Computed properties of Y5Rh2O12 (C2/m)

This crystal was derived from Y5Ir2O12 (C2/m) by replacing Ir by Rh.

Method
The geometry is from PBEsol (our DFT code, 420 eV cutoff) under symmetry constraints. Values from the machine-learned potential SevenNet-0 follow a separate relaxation.

Computing times, on virtual CPUs of a shared AMD EPYC server
Method | k-points | One run
PBEsol (our DFT code) | 6×6×5 | 1.7 min on 2 CPUs
r2SCAN (our DFT code) | 6×6×5 | 1.9 min on 2 CPUs
HSE06 (our DFT code) | 6×6×5 | 4.8 min on 16 CPUs
HSE06 (VASP) | 4×4×3 | not given
SevenNet-0 | n/a | under 1 s on 1 CPU
One run is the wall time to compute the 19-atom cell from scratch, at fixed geometry with those k-points, plus any analysis of its bands, orbitals and charges, which differs between methods.

PBEsol often misses the gap of magnetic compounds like this one. Bulk Y5Rh2O12 was computed with parallel spins. At its relaxed geometry under PBEsol, one antiparallel start ends about 15 meV per magnetic atom higher, and no other order was tried. The k-mesh alone can make changes of about 3% in the density of states, so its trend here is hardly resolved.

Structure
The crystal is monoclinic (C2/m). Its primitive cell in POSCAR format:
Y5Rh2O12
1.0
6.1029 -2.9212 -0.0133
6.1029 2.9212 -0.0133
-2.1051 0 6.855
O Y Rh
12 5 2
Direct
0.9999 0.9999 0.319
0.0001 0.0001 0.681
0.5004 0.5004 0.6889
0.4996 0.4996 0.3111
0.9031 0.4014 0.0737
0.0969 0.5986 0.9263
0.5986 0.0969 0.9263
0.4014 0.9031 0.0737
0.9012 0.43 0.5839
0.0988 0.57 0.4161
0.57 0.0988 0.4161
0.43 0.9012 0.5839
0 0 0
0.3021 0.3021 0.1401
0.6979 0.6979 0.8599
0.3088 0.3088 0.6697
0.6912 0.6912 0.3303
0.753 0.247 0.5
0.247 0.753 0.5

Stability
At 0 K, SevenNet-0 finds no imaginary vibration in a supercell of 76 atoms.

Properties
Property | Method and value
Formation energy (eV/atom) | PBEsol gives −2.699, SevenNet-0 gives −2.627
Spin moment per atom (μB) | PBEsol gives 0.15
Volume per atom (Å³) | PBEsol gives 12.86, SevenNet-0 gives 13.44
Bulk modulus (GPa) | PBEsol gives 161, SevenNet-0 gives 147

It has no band gap in PBEsol, and the states at the Fermi level are mainly Rh d and O p.